Relaxed structures: YMoN3

Biaxial strain was applied to YMoN3 in the (010) plane. Positive strain is tensile. Indices refer to the conventional cell of the ordered crystal (Ama2). The atoms and the rest of the lattice relaxed, so that the only stress is the imposed one.

YMoN3 (Ama2), -1.5% biaxial strain in the (010) plane, relaxed in r2SCAN:
{"group": "Ama2", "cell": {"a": 3.685, "b": 14.672, "c": 5.324}, "sites": [["Mo", "4b", 0.25, 0.4119, 0.0519], ["N", "4b", 0.25, 0.0547, 0.6541], ["N", "4b", 0.25, 0.3029, 0.2259], ["N", "4b", 0.25, 0.3887, 0.7254], ["Y", "4b", 0.25, 0.1678, 0.002]]}

YMoN3 (Ama2), -1.5% biaxial strain in the (010) plane, relaxed in PBEsol:
{"group": "Ama2", "cell": {"a": 3.662, "b": 14.585, "c": 5.293}, "sites": [["Mo", "4b", 0.25, 0.4121, 0.052], ["N", "4b", 0.25, 0.0543, 0.6559], ["N", "4b", 0.25, 0.3025, 0.227], ["N", "4b", 0.25, 0.3886, 0.7227], ["Y", "4b", 0.25, 0.1681, 0.0016]]}

YMoN3 (Ama2), -0.75% biaxial strain in the (010) plane, relaxed in r2SCAN:
{"group": "Ama2", "cell": {"a": 3.713, "b": 14.558, "c": 5.365}, "sites": [["Mo", "4b", 0.25, 0.4117, 0.0514], ["N", "4b", 0.25, 0.0549, 0.6511], ["N", "4b", 0.25, 0.3028, 0.2281], ["N", "4b", 0.25, 0.387, 0.7276], ["Y", "4b", 0.25, 0.1676, 0.0011]]}

YMoN3 (Ama2), -0.75% biaxial strain in the (010) plane, relaxed in PBEsol:
{"group": "Ama2", "cell": {"a": 3.69, "b": 14.472, "c": 5.333}, "sites": [["Mo", "4b", 0.25, 0.4118, 0.0514], ["N", "4b", 0.25, 0.0545, 0.6528], ["N", "4b", 0.25, 0.3024, 0.2294], ["N", "4b", 0.25, 0.3866, 0.725], ["Y", "4b", 0.25, 0.168, 0.0006]]}

YMoN3 (Ama2), +0.75% biaxial strain in the (010) plane, relaxed in r2SCAN:
{"group": "Ama2", "cell": {"a": 3.769, "b": 14.347, "c": 5.446}, "sites": [["Mo", "4b", 0.25, 0.4112, 0.0504], ["N", "4b", 0.25, 0.0554, 0.6456], ["N", "4b", 0.25, 0.3028, 0.2322], ["N", "4b", 0.25, 0.3834, 0.7322], ["Y", "4b", 0.25, 0.1677, 0.9989]]}

YMoN3 (Ama2), +0.75% biaxial strain in the (010) plane, relaxed in PBEsol:
{"group": "Ama2", "cell": {"a": 3.746, "b": 14.259, "c": 5.414}, "sites": [["Mo", "4b", 0.25, 0.4113, 0.0505], ["N", "4b", 0.25, 0.0552, 0.6467], ["N", "4b", 0.25, 0.3023, 0.2339], ["N", "4b", 0.25, 0.3825, 0.73], ["Y", "4b", 0.25, 0.1684, 0.998]]}

YMoN3 (Ama2), +1.5% biaxial strain in the (010) plane, relaxed in r2SCAN:
{"group": "Ama2", "cell": {"a": 3.797, "b": 14.249, "c": 5.487}, "sites": [["Mo", "4b", 0.25, 0.4111, 0.05], ["N", "4b", 0.25, 0.0557, 0.6429], ["N", "4b", 0.25, 0.3029, 0.2342], ["N", "4b", 0.25, 0.3814, 0.7347], ["Y", "4b", 0.25, 0.1681, 0.9974]]}

YMoN3 (Ama2), +1.5% biaxial strain in the (010) plane, relaxed in PBEsol:
{"group": "Ama2", "cell": {"a": 3.774, "b": 14.162, "c": 5.454}, "sites": [["Mo", "4b", 0.25, 0.411, 0.0501], ["N", "4b", 0.25, 0.0556, 0.6437], ["N", "4b", 0.25, 0.3024, 0.2363], ["N", "4b", 0.25, 0.38, 0.733], ["Y", "4b", 0.25, 0.1692, 0.9961]]}

YMoN3 (Ama2), +1.5% biaxial strain in the (010) plane, other dimensions held, relaxed in r2SCAN:
{"group": "Ama2", "cell": {"a": 3.797, "b": 14.45, "c": 5.487}, "sites": [["Mo", "4b", 0.25, 0.4112, 0.0504], ["N", "4b", 0.25, 0.0553, 0.6422], ["N", "4b", 0.25, 0.3037, 0.2332], ["N", "4b", 0.25, 0.3809, 0.7357], ["Y", "4b", 0.25, 0.1693, 0.9977]]}

YMoN3 (Ama2), +1.5% biaxial strain in the (010) plane, other dimensions held, relaxed in PBEsol:
{"group": "Ama2", "cell": {"a": 3.774, "b": 14.361, "c": 5.454}, "sites": [["Mo", "4b", 0.25, 0.4112, 0.0505], ["N", "4b", 0.25, 0.0552, 0.6429], ["N", "4b", 0.25, 0.3033, 0.2351], ["N", "4b", 0.25, 0.3795, 0.734], ["Y", "4b", 0.25, 0.1703, 0.9966]]}
